Relaxed structures: InGaAsSb

In InGaAsSb, a fraction x of the Sb atoms was replaced by P. Every composition used one cell of 8 atoms with 2 of these sites, and the atoms and the lattice relaxed.

InGaAsP (Pmn21), relaxed in PBEsol (VASP):
{"group": "Pmn2_1", "cell": {"a": 4.08, "b": 8.153, "c": 5.764}, "sites": [["As", "2a", 0, 0.6154, 0.2688], ["Ga", "2a", 0, 0.3759, 0.0099], ["In", "2a", 0, 0.8715, 0.9908], ["P", "2a", 0, 0.1334, 0.2305]]}
